Relaxed structures: W3MoSe6Te2

One point defect at a time was put into W3MoSe6Te2: Te-on-Se antisite (site 3 of 6); Se-on-Te antisite (site 1 of 2). The perfect cell has 36 atoms. Its lattice was held, and the atoms relaxed.

A neutral Te-on-Se antisite (site 3 of 6) in W3MoSe6Te2 (P3m1), 36-atom cell, relaxed in PBE+D3(BJ) (VASP):
{"group": "P31m", "cell": {"a": 5.774, "c": 26.019}, "sites": [["Mo", "3c", 0, 0.6602, 0.8694], ["Se", "1a", 0, 0, 0.308], ["Se", "1a", 0, 0, 0.8075], ["Se", "2b", "1/3", "2/3", 0.308], ["Se", "2b", "1/3", "2/3", 0.8052], ["Se", "2b", "1/3", "2/3", 0.9335], ["Se", "3c", 0, 0.6666, 0.5635], ["Se", "3c", 0, 0.6669, 0.6916], ["Se", "3c", 0, 0.6675, 0.194], ["Te", "1a", 0, 0, 0.4448], ["Te", "1a", 0, 0, 0.9408], ["Te", "2b", "1/3", "2/3", 0.4448], ["Te", "3c", 0, 0.6646, 0.0572], ["W", "1a", 0, 0, 0.13], ["W", "1a", 0, 0, 0.6275], ["W", "2b", "1/3", "2/3", 0.1307], ["W", "2b", "1/3", "2/3", 0.6276], ["W", "3c", 0, 0.6666, 0.3715]]}

A neutral Se-on-Te antisite (site 1 of 2) in W3MoSe6Te2 (P3m1), 36-atom cell, relaxed in PBE+D3(BJ) (VASP):
{"group": "P31m", "cell": {"a": 5.774, "c": 26.019}, "sites": [["Mo", "3c", 0, 0.6667, 0.872], ["Se", "1a", 0, 0, 0.3075], ["Se", "1a", 0, 0, 0.4371], ["Se", "1a", 0, 0, 0.8083], ["Se", "1a", 0, 0, 0.9357], ["Se", "2b", "1/3", "2/3", 0.3093], ["Se", "2b", "1/3", "2/3", 0.8083], ["Se", "2b", "1/3", "2/3", 0.9357], ["Se", "3c", 0, 0.6662, 0.6918], ["Se", "3c", 0, 0.6665, 0.1926], ["Se", "3c", 0, 0.6678, 0.5636], ["Te", "2b", "1/3", "2/3", 0.4454], ["Te", "3c", 0, 0.6667, 0.0556], ["W", "1a", 0, 0, 0.129], ["W", "1a", 0, 0, 0.6279], ["W", "2b", "1/3", "2/3", 0.129], ["W", "2b", "1/3", "2/3", 0.6276], ["W", "3c", 0, 0.6714, 0.3725]]}
